Relaxed structures: SnPbGe4Si10

Biaxial strain was applied to SnPbGe4Si10 in the (010) plane. Positive strain is tensile. Indices refer to the conventional cell of the ordered crystal (Amm2). On the tetragonal axes of the simpler crystal in which Pb and Sn aren't told apart, (010) is of the type {110}. The atoms and the rest of the lattice relaxed, so that the only stress is the imposed one.

SnPbGe4Si10 (Amm2), relaxed in r2SCAN (VASP):
{"group": "Amm2", "cell": {"a": 8.003, "b": 7.997, "c": 11.255}, "sites": [["Ge", "8f", 0.251, 0.2499, 0.25], ["Pb", "2a", 0, 0, 0.5001], ["Si", "2a", 0, 0, 0.9999], ["Si", "2b", 0.5, 0, 0.5], ["Si", "4c", 0.2338, 0, 0.8719], ["Si", "4c", 0.2708, 0, 0.3702], ["Si", "4d", 0, 0.2296, 0.1305], ["Si", "4e", 0.5, 0.2331, 0.6275], ["Sn", "2b", 0.5, 0, 0]]}

SnPbGe4Si10 (Amm2), -0.75% biaxial strain in the (010) plane, relaxed in r2SCAN (VASP):
{"group": "Amm2", "cell": {"a": 7.943, "b": 8.026, "c": 11.171}, "sites": [["Ge", "8f", 0.2511, 0.2499, 0.2503], ["Pb", "2a", 0, 0, 0.5008], ["Si", "2a", 0, 0, 0.0001], ["Si", "2b", 0.5, 0, 0.5003], ["Si", "4c", 0.2338, 0, 0.8714], ["Si", "4c", 0.2707, 0, 0.3698], ["Si", "4d", 0, 0.2295, 0.1301], ["Si", "4e", 0.5, 0.2331, 0.6272], ["Sn", "2b", 0.5, 0, 0.0005]]}

SnPbGe4Si10 (Amm2), -0.75% biaxial strain in the (010) plane, relaxed in PBEsol (VASP):
{"group": "Amm2", "cell": {"a": 7.933, "b": 8.017, "c": 11.15}, "sites": [["Ge", "8f", 0.2511, 0.2499, 0.2503], ["Pb", "2a", 0, 0, 0.5008], ["Si", "2a", 0, 0, 0.0001], ["Si", "2b", 0.5, 0, 0.5004], ["Si", "4c", 0.2338, 0, 0.8712], ["Si", "4c", 0.2709, 0, 0.3696], ["Si", "4d", 0, 0.2294, 0.1303], ["Si", "4e", 0.5, 0.2331, 0.6273], ["Sn", "2b", 0.5, 0, 0.0006]]}

SnPbGe4Si10 (Amm2), +0.75% biaxial strain in the (010) plane, relaxed in r2SCAN (VASP):
{"group": "Amm2", "cell": {"a": 8.063, "b": 7.97, "c": 11.34}, "sites": [["Ge", "8f", 0.251, 0.2499, 0.2497], ["Pb", "2a", 0, 0, 0.4995], ["Si", "2a", 0, 0, 0.9998], ["Si", "2b", 0.5, 0, 0.4997], ["Si", "4c", 0.2338, 0, 0.8723], ["Si", "4c", 0.2708, 0, 0.3706], ["Si", "4d", 0, 0.2296, 0.1307], ["Si", "4e", 0.5, 0.2332, 0.6278], ["Sn", "2b", 0.5, 0, 0.9995]]}

SnPbGe4Si10 (Amm2), +0.75% biaxial strain in the (010) plane, relaxed in PBEsol (VASP):
{"group": "Amm2", "cell": {"a": 8.052, "b": 7.955, "c": 11.319}, "sites": [["Ge", "8f", 0.2511, 0.25, 0.2497], ["Pb", "2a", 0, 0, 0.4995], ["Si", "2a", 0, 0, 0.9996], ["Si", "2b", 0.5, 0, 0.4996], ["Si", "4c", 0.2338, 0, 0.8722], ["Si", "4c", 0.2709, 0, 0.3705], ["Si", "4d", 0, 0.2294, 0.1309], ["Si", "4e", 0.5, 0.2331, 0.6279], ["Sn", "2b", 0.5, 0, 0.9995]]}

SnPbGe4Si10 (Amm2), +1.5% biaxial strain in the (010) plane, relaxed in r2SCAN (VASP):
{"group": "Amm2", "cell": {"a": 8.123, "b": 7.945, "c": 11.424}, "sites": [["Ge", "8f", 0.251, 0.25, 0.2494], ["Pb", "2a", 0, 0, 0.4989], ["Si", "2a", 0, 0, 0.9996], ["Si", "2b", 0.5, 0, 0.4994], ["Si", "4c", 0.2338, 0, 0.8727], ["Si", "4c", 0.2708, 0, 0.3709], ["Si", "4d", 0, 0.2297, 0.131], ["Si", "4e", 0.5, 0.2332, 0.628], ["Sn", "2b", 0.5, 0, 0.9991]]}

SnPbGe4Si10 (Amm2), +1.5% biaxial strain in the (010) plane, relaxed in PBEsol (VASP):
{"group": "Amm2", "cell": {"a": 8.112, "b": 7.928, "c": 11.403}, "sites": [["Ge", "8f", 0.2511, 0.25, 0.7494], ["Pb", "2a", 0, 0, 0.4988], ["Si", "2a", 0, 0, 0.9995], ["Si", "2b", 0.5, 0, 0.4993], ["Si", "4c", 0.2338, 0, 0.8727], ["Si", "4c", 0.2709, 0, 0.3708], ["Si", "4d", 0, 0.2295, 0.1312], ["Si", "4e", 0.5, 0.2331, 0.6282], ["Sn", "2b", 0.5, 0, 0.9991]]}

SnPbGe4Si10 (Amm2), +1.5% biaxial strain in the (010) plane, other dimensions held, relaxed in r2SCAN (VASP):
{"group": "Amm2", "cell": {"a": 8.123, "b": 7.997, "c": 11.424}, "sites": [["Ge", "8f", 0.2511, 0.2499, 0.2496], ["Pb", "2a", 0, 0, 0.4993], ["Si", "2a", 0, 0, 0.9998], ["Si", "2b", 0.5, 0, 0.4995], ["Si", "4c", 0.2339, 0, 0.8725], ["Si", "4c", 0.2708, 0, 0.3707], ["Si", "4d", 0, 0.2297, 0.1308], ["Si", "4e", 0.5, 0.2332, 0.6278], ["Sn", "2b", 0.5, 0, 0.9994]]}

SnPbGe4Si10 (Amm2), +1.5% biaxial strain in the (010) plane, other dimensions held, relaxed in PBEsol (VASP):
{"group": "Amm2", "cell": {"a": 8.112, "b": 7.985, "c": 11.403}, "sites": [["Ge", "8f", 0.2511, 0.25, 0.2496], ["Pb", "2a", 0, 0, 0.4993], ["Si", "2a", 0, 0, 0.9996], ["Si", "2b", 0.5, 0, 0.4995], ["Si", "4c", 0.2339, 0, 0.8725], ["Si", "4c", 0.2709, 0, 0.3706], ["Si", "4d", 0, 0.2295, 0.131], ["Si", "4e", 0.5, 0.2331, 0.6279], ["Sn", "2b", 0.5, 0, 0.9994]]}
